Relaxed structures: Sc3Co8Cu

In Sc3Co8Cu, one Co atom in 24 (site 2 of 4) was replaced by Fe or Ru. All runs used one cell of 36 atoms, in which the atoms and the lattice relaxed.

Sc3Co8Cu (Cm), spin-polarized, relaxed in r2SCAN:
{"group": "Cm", "cell": {"a": 8.363, "b": 4.835, "c": 8.323, "beta": 109.51}, "sites": [["Co", "2a", 0.1829, 0, 0.5488], ["Co", "2a", 0.1839, 0.5, 0.0514], ["Co", "2a", 0.4337, 0.5, 0.2958], ["Co", "2a", 0.4339, 0, 0.8033], ["Co", "4b", 0.181, 0.2473, 0.2959], ["Co", "4b", 0.1848, 0.249, 0.8033], ["Cu", "2a", 0.3676, 0, 0.1025], ["Sc", "2a", 0.0003, 0, 0.0002], ["Sc", "2a", 0.3704, 0.5, 0.6115], ["Sc", "2a", 0.4881, 0, 0.4649]]}

Sc3Co8Cu (Cm), spin-polarized, relaxed in PBEsol:
{"group": "Cm", "cell": {"a": 8.218, "b": 4.744, "c": 8.227, "beta": 109.44}, "sites": [["Co", "2a", 0.067, 0.5, 0.1976], ["Co", "2a", 0.0677, 0, 0.7041], ["Co", "2a", 0.3168, 0, 0.9503], ["Co", "2a", 0.317, 0.5, 0.4509], ["Co", "4b", 0.3153, 0.2518, 0.1976], ["Co", "4b", 0.3182, 0.2506, 0.7041], ["Cu", "2a", 0.132, 0.5, 0.8961], ["Sc", "2a", 0.0002, 0, 0.0006], ["Sc", "2a", 0.0111, 0.5, 0.5333], ["Sc", "2a", 0.1289, 0, 0.3867]]}

Fe substituting for Co (site 2 of 4) in Sc3Co8Cu (Cm), 1 in 24, spin-polarized, relaxed in r2SCAN:
36
Lattice="0.0009 8.3906 0.0014 7.2678 4.1961 0.0028 -2.4249 -1.4 -7.8313" pbc="T T T"
Sc -0.005 2.797 -7.822
Sc 4.843 2.796 -7.822
Sc 2.421 6.988 -7.82
Co -0.014 -0.008 -7.436
Co 2.428 4.191 -7.433
Co 4.845 8.398 -7.431
Cu 2.42 1.397 -7.04
Cu -0.003 5.593 -7.029
Cu 4.843 5.591 -7.027
Co -1.214 -0.701 -5.505
Co -0.002 1.409 -5.515
Co -1.197 3.484 -5.51
Co 1.199 3.491 -5.512
Co 3.627 3.501 -5.504
Co 2.42 5.612 -5.508
Co 1.22 7.684 -5.513
Co 3.624 7.683 -5.51
Co 4.846 9.781 -5.502
Sc 2.415 1.394 -4.199
Sc 0.008 5.588 -4.192
Sc 4.844 5.603 -4.191
Co 0.003 2.795 -3.531
Fe 4.842 2.796 -3.541
Co 2.423 6.996 -3.529
Sc 0.011 0.006 -3.039
Sc 2.411 4.203 -3.036
Sc 4.846 8.377 -3.034
Co 1.206 2.106 -1.537
Co 3.634 2.098 -1.545
Co -0.003 4.19 -1.536
Co 4.845 4.193 -1.546
Co 1.218 6.299 -1.536
Co 3.628 6.293 -1.534
Co 6.065 6.296 -1.534
Co 2.428 8.382 -1.536
Co 6.054 10.49 -1.544

Fe substituting for Co (site 2 of 4) in Sc3Co8Cu (Cm), 1 in 24, spin-polarized, relaxed in PBEsol:
36
Lattice="0.0003 8.2459 -0.0002 7.1416 4.1232 -0.0005 -2.3801 -1.3742 -7.7274" pbc="T T T"
Sc -2.38 -1.374 -7.725
Co 0 0 -7.345
Co 2.385 4.117 -7.345
Co 4.758 8.253 -7.345
Cu 2.383 1.376 -6.937
Cu -0.002 5.499 -6.927
Cu 4.762 5.495 -6.927
Co -1.181 -0.682 -5.427
Co 0.001 1.381 -5.443
Co -1.188 3.433 -5.444
Co 1.185 3.434 -5.443
Co 3.565 3.44 -5.425
Co 2.38 5.501 -5.444
Co 1.197 7.557 -5.444
Co 3.567 7.555 -5.443
Co 4.762 9.614 -5.425
Sc 2.373 1.37 -4.126
Sc 0.008 5.493 -4.124
Sc 4.761 5.506 -4.125
Co 0.001 2.749 -3.485
Fe 4.761 2.749 -3.491
Co 2.381 6.872 -3.485
Sc 0.016 0.009 -2.986
Sc 2.365 4.133 -2.986
Sc 4.762 8.228 -2.987
Co 1.179 2.067 -1.523
Co 3.574 2.063 -1.54
Co 0.001 4.113 -1.523
Co 4.761 4.116 -1.541
Co 1.202 6.19 -1.523
Co 3.563 6.19 -1.523
Co 5.962 6.192 -1.524
Co 2.379 8.233 -1.523
Co 5.946 10.311 -1.542
Sc 2.381 4.123 -0.003
Sc 4.761 8.246 -0.003

Fe substituting for Co (site 2 of 4) in Sc3Co8Cu (Cm), 1 in 24, spin-polarized, relaxed in HSE06:
36
Lattice="0.0052 8.6463 0.0064 7.4957 4.3276 0.0127 -2.5089 -1.4485 -7.8439" pbc="T T T"
Sc 0.042 2.856 -7.77
Sc 4.939 2.852 -7.767
Sc 2.5 7.255 -7.764
Co -0.053 -0.031 -7.456
Co 2.483 4.374 -7.467
Co 5.035 8.61 -7.46
Cu 2.49 1.437 -7.08
Cu -0.005 5.773 -7.097
Cu 5.002 5.756 -7.091
Co -1.334 -0.77 -5.483
Co -1.178 3.517 -5.471
Co 2.462 5.867 -5.464
Co -0.013 1.384 -5.449
Co 1.283 3.616 -5.437
Co 3.69 3.66 -5.447
Co 1.198 7.943 -5.443
Co 3.778 7.949 -5.431
Co 5.02 10.012 -5.44
Sc 2.505 1.447 -4.303
Sc -0.013 5.751 -4.339
Sc 4.979 5.759 -4.332
Co 0.035 2.858 -3.501
Fe 4.957 2.862 -3.486
Co 2.498 7.248 -3.494
Sc -0.044 -0.025 -3.095
Sc 2.501 4.365 -3.068
Sc 5.036 8.63 -3.062
Co 0.037 4.311 -1.562
Co 1.26 6.487 -1.553
Co 3.757 6.523 -1.556
Co 1.248 2.14 -1.549
Co 3.733 2.155 -1.519
Co 4.991 4.336 -1.533
Co 6.253 6.494 -1.547
Co 2.482 8.657 -1.542
Co 6.255 10.8 -1.527

Ru substituting for Co (site 2 of 4) in Sc3Co8Cu (Cm), 1 in 24, spin-polarized, relaxed in r2SCAN:
36
Lattice="-0.0042 8.3734 -0.0033 7.2453 4.1831 -0.0065 -2.4098 -1.3913 -7.9234" pbc="T T T"
Sc -0.005 2.796 -7.923
Sc 2.415 6.971 -7.926
Co 0.004 0.002 -7.519
Co 2.407 4.204 -7.523
Co 4.84 8.356 -7.527
Cu 2.416 1.395 -7.106
Cu 0.002 5.583 -7.112
Cu 4.832 5.584 -7.116
Co -1.198 -0.692 -5.628
Co 0.004 1.416 -5.584
Co -1.178 3.475 -5.581
Co 1.193 3.488 -5.586
Co 3.608 3.5 -5.637
Co 2.417 5.616 -5.584
Co 1.224 7.669 -5.587
Co 3.613 7.662 -5.589
Co 4.831 9.748 -5.641
Sc 4.835 5.583 -4.253
Sc 2.418 1.396 -4.244
Sc 0.003 5.586 -4.249
Co 0.008 2.79 -3.575
Ru 4.831 2.789 -3.581
Co 2.416 6.985 -3.578
Sc 0.006 0.004 -3.077
Sc 2.414 4.194 -3.08
Sc 4.835 8.367 -3.084
Co 1.195 2.096 -1.559
Co 0.002 4.179 -1.561
Co 1.217 6.283 -1.562
Co 3.616 6.286 -1.565
Co 6.046 6.286 -1.565
Co 2.408 8.361 -1.562
Co 3.609 2.084 -1.509
Co 4.828 4.198 -1.508
Co 6.046 10.456 -1.512
Sc 0.002 0.001 -0.007

Ru substituting for Co (site 2 of 4) in Sc3Co8Cu (Cm), 1 in 24, spin-polarized, relaxed in PBEsol:
36
Lattice="-0.0001 8.2282 0 7.1257 4.114 0 -2.3752 -1.3713 -7.8118" pbc="T T T"
Co 0.002 0.001 -7.422
Co 2.361 4.136 -7.422
Co 4.762 8.205 -7.422
Cu 2.375 1.371 -6.998
Cu -0.001 5.485 -7.003
Cu 4.749 5.485 -7.003
Co 3.55 3.437 -5.552
Co 4.751 9.584 -5.552
Co -1.178 -0.68 -5.548
Co 0.004 1.377 -5.501
Co -1.181 3.419 -5.498
Co 1.181 3.429 -5.501
Co 2.37 5.496 -5.498
Co 1.195 7.543 -5.501
Co 3.56 7.536 -5.501
Sc 2.372 1.37 -4.177
Sc 0.005 5.482 -4.176
Sc 4.75 5.491 -4.176
Co 0.001 2.742 -3.522
Ru 4.752 2.743 -3.517
Co 2.375 6.858 -3.522
Sc 0.018 0.01 -3.019
Sc 2.359 4.123 -3.014
Sc 4.75 8.209 -3.014
Co 1.176 2.061 -1.544
Co 3.558 2.054 -1.491
Co 0.002 4.098 -1.543
Co 4.75 4.121 -1.489
Co 1.199 6.176 -1.545
Co 3.55 6.181 -1.543
Co 5.948 6.179 -1.545
Co 2.373 8.216 -1.544
Co 5.944 10.281 -1.489
Sc 0.001 0 -0.018
Sc 2.375 4.113 0
Sc 4.75 8.228 0

Ru substituting for Co (site 2 of 4) in Sc3Co8Cu (Cm), 1 in 24, spin-polarized, relaxed in HSE06:
36
Lattice="0.019 8.642 0.0078 7.5127 4.3375 0.0157 -2.5169 -1.4531 -7.8891" pbc="T T T"
Sc 0.04 2.857 -7.809
Sc 4.949 2.857 -7.826
Sc 2.513 7.248 -7.801
Co -0.054 -0.031 -7.495
Co 2.478 4.397 -7.512
Co 5.066 8.59 -7.504
Cu 2.486 1.435 -7.092
Cu 0.007 5.763 -7.129
Cu 5.013 5.766 -7.121
Co -1.335 -0.771 -5.564
Co -0.011 1.387 -5.479
Co -1.167 3.511 -5.5
Co 1.281 3.627 -5.473
Co 3.681 3.661 -5.524
Co 2.476 5.876 -5.492
Co 1.215 7.939 -5.471
Co 3.8 7.938 -5.465
Co 5.03 10 -5.516
Sc 4.996 5.747 -4.353
Sc -0.019 5.757 -4.361
Sc 2.52 1.455 -4.298
Co 0.044 2.852 -3.52
Ru 4.968 2.868 -3.507
Co 2.511 7.254 -3.512
Sc -0.055 -0.032 -3.118
Sc 2.522 4.373 -3.101
Sc 5.067 8.639 -3.093
Co 1.251 2.143 -1.553
Co 0.05 4.306 -1.578
Co 1.279 6.487 -1.557
Co 3.773 6.533 -1.57
Co 3.723 2.15 -1.487
Co 4.993 4.357 -1.491
Co 6.277 6.506 -1.549
Co 2.5 8.654 -1.545
Co 6.289 10.788 -1.483
